Relaxed structures: Ba2AgZn3Sb4

The amount of Sn in Ba2AgZn3Sb4 was varied, by putting it in place of one Sb atom (site 1 of 3) in cells of 20 and 10 atoms. In each cell the atoms and the lattice relaxed.

Ba2AgZn3Sb4 (P-4m2), relaxed in MS-B86bl (VASP):
{"group": "P-4m2", "cell": {"a": 5.029, "c": 10.523}, "sites": [["Ag", "1a", 0, 0, 0], ["Ba", "2g", 0, 0.5, 0.7554], ["Sb", "1c", 0.5, 0.5, 0.5], ["Sb", "1d", 0, 0, 0.5], ["Sb", "2g", 0, 0.5, 0.1292], ["Zn", "1b", 0.5, 0.5, 0], ["Zn", "2g", 0, 0.5, 0.384]]}

Ba2AgZn3Sb4 (P-4m2), relaxed in r2SCAN (our DFT code):
{"group": "P-4m2", "cell": {"a": 5.047, "c": 10.488}, "sites": [["Ag", "1a", 0, 0, 0], ["Ba", "2g", 0, 0.5, 0.7547], ["Sb", "1c", 0.5, 0.5, 0.5], ["Sb", "1d", 0, 0, 0.5], ["Sb", "2g", 0, 0.5, 0.1305], ["Zn", "1b", 0.5, 0.5, 0], ["Zn", "2g", 0, 0.5, 0.3848]]}

Ba2AgZn3Sb4 (P-4m2), relaxed in HSE06 (our DFT code):
{"group": "P-4m2", "cell": {"a": 5.05, "c": 10.549}, "sites": [["Ag", "1a", 0, 0, 0], ["Ba", "2g", 0, 0.5, 0.7518], ["Sb", "1c", 0.5, 0.5, 0.5], ["Sb", "1d", 0, 0, 0.5], ["Sb", "2g", 0, 0.5, 0.1309], ["Zn", "1b", 0.5, 0.5, 0], ["Zn", "2g", 0, 0.5, 0.3842]]}

Ba2AgZn3Sb4 (P-4m2), relaxed in HSE12s (our DFT code):
{"group": "P-4m2", "cell": {"a": 5.057, "c": 10.564}, "sites": [["Ag", "1a", 0, 0, 0], ["Ba", "2g", 0, 0.5, 0.7513], ["Sb", "1c", 0.5, 0.5, 0.5], ["Sb", "1d", 0, 0, 0.5], ["Sb", "2g", 0, 0.5, 0.131], ["Zn", "1b", 0.5, 0.5, 0], ["Zn", "2g", 0, 0.5, 0.3842]]}

Sn substituting for Sb (site 1 of 3) in Ba2AgZn3Sb4 (P-4m2), 12.5% Sn, relaxed in PBEsol (our DFT code):
{"group": "I-42m", "cell": {"a": 6.985, "c": 20.984}, "sites": [["Ag", "4d", 0, 0.5, 0.25], ["Ba", "8i", 0.2489, 0.2489, 0.1273], ["Sb", "2b", 0, 0, 0.5], ["Sb", "4c", 0, 0.5, 0], ["Sb", "8i", 0.2486, 0.2486, 0.315], ["Sn", "2a", 0, 0, 0], ["Zn", "4e", 0, 0, 0.2496], ["Zn", "8i", 0.2457, 0.2457, 0.9404]]}

Sn substituting for Sb (site 1 of 3) in Ba2AgZn3Sb4 (P-4m2), 12.5% Sn, relaxed in r2SCAN (our DFT code):
{"group": "I-42m", "cell": {"a": 7.085, "c": 21.238}, "sites": [["Ag", "4d", 0, 0.5, 0.25], ["Ba", "8i", 0.2489, 0.2489, 0.1269], ["Sb", "2b", 0, 0, 0.5], ["Sb", "4c", 0, 0.5, 0], ["Sb", "8i", 0.2485, 0.2485, 0.3154], ["Sn", "2a", 0, 0, 0], ["Zn", "4e", 0, 0, 0.2499], ["Zn", "8i", 0.2451, 0.2451, 0.9408]]}

Sn substituting for Sb (site 1 of 3) in Ba2AgZn3Sb4 (P-4m2), 12.5% Sn, relaxed in HSE06 (our DFT code):
{"group": "I-42m", "cell": {"a": 7.088, "c": 21.369}, "sites": [["Ag", "4d", 0, 0.5, 0.25], ["Ba", "8i", 0.2488, 0.2488, 0.1259], ["Sb", "2b", 0, 0, 0.5], ["Sb", "4c", 0, 0.5, 0], ["Sb", "8i", 0.2485, 0.2485, 0.3155], ["Sn", "2a", 0, 0, 0], ["Zn", "4e", 0, 0, 0.2498], ["Zn", "8i", 0.2456, 0.2456, 0.9404]]}

Sn substituting for Sb (site 1 of 3) in Ba2AgZn3Sb4 (P-4m2), 12.5% Sn, relaxed in HSE12s (our DFT code):
{"group": "I-42m", "cell": {"a": 7.096, "c": 21.408}, "sites": [["Ag", "4d", 0, 0.5, 0.25], ["Ba", "8i", 0.2488, 0.2488, 0.1257], ["Sb", "2b", 0, 0, 0.5], ["Sb", "4c", 0, 0.5, 0], ["Sb", "8i", 0.2485, 0.2485, 0.3156], ["Sn", "2a", 0, 0, 0], ["Zn", "4e", 0, 0, 0.2499], ["Zn", "8i", 0.2458, 0.2458, 0.9404]]}

Sn substituting for Sb (site 1 of 3) in Ba2AgZn3Sb4 (P-4m2), 25% Sn, relaxed in PBEsol (our DFT code):
10
Lattice="0 -4.8935 0 4.8935 0 0 0 0 10.6523" pbc="T T T"
Zn 2.447 -2.447 0
Ag 0 0 0
Sb 2.447 0 1.388
Ba 0 -2.447 2.604
Zn 2.447 0 4.024
Sn 2.447 -2.447 5.326
Sb 0 0 5.326
Zn 0 -2.447 6.629
Ba 2.447 0 8.049
Sb 0 -2.447 9.264

Sn substituting for Sb (site 1 of 3) in Ba2AgZn3Sb4 (P-4m2), 25% Sn, relaxed in MS-B86bl (VASP):
10
Lattice="0 -4.9583 0 4.9583 0 0 0 0 10.8076" pbc="T T T"
Zn 2.479 -2.479 0
Ag 0 0 0
Sb 2.479 0 1.408
Ba 0 -2.479 2.645
Zn 2.479 0 4.105
Sn 2.479 -2.479 5.404
Sb 0 0 5.404
Zn 0 -2.479 6.703
Ba 2.479 0 8.162
Sb 0 -2.479 9.399

Sn substituting for Sb (site 1 of 3) in Ba2AgZn3Sb4 (P-4m2), 25% Sn, relaxed in r2SCAN (our DFT code):
10
Lattice="0 -4.9616 0 4.9616 0 0 0 0 10.7804" pbc="T T T"
Zn 2.481 -2.481 0
Ag 0 0 0
Sb 2.481 0 1.415
Ba 0 -2.481 2.646
Zn 2.481 0 4.088
Sn 2.481 -2.481 5.39
Sb 0 0 5.39
Zn 0 -2.481 6.693
Ba 2.481 0 8.134
Sb 0 -2.481 9.365

Sn substituting for Sb (site 1 of 3) in Ba2AgZn3Sb4 (P-4m2), 25% Sn, relaxed in HSE06 (our DFT code):
10
Lattice="0 -4.9646 0 4.9646 0 0 0 0 10.8498" pbc="T T T"
Zn 2.482 -2.482 0
Ag 0 0 0
Sb 2.482 0 1.427
Ba 0 -2.482 2.684
Zn 2.482 0 4.104
Sn 2.482 -2.482 5.425
Sb 0 0 5.425
Zn 0 -2.482 6.746
Ba 2.482 0 8.166
Sb 0 -2.482 9.423

Sn substituting for Sb (site 1 of 3) in Ba2AgZn3Sb4 (P-4m2), 25% Sn, relaxed in HSE12s (our DFT code):
10
Lattice="0 -4.9709 0 4.9709 0 0 0 0 10.872" pbc="T T T"
Zn 2.485 -2.485 0
Ag 0 0 0
Sb 2.485 0 1.431
Ba 0 -2.485 2.693
Zn 2.485 0 4.111
Sn 2.485 -2.485 5.436
Sb 0 0 5.436
Zn 0 -2.485 6.761
Ba 2.485 0 8.179
Sb 0 -2.485 9.441
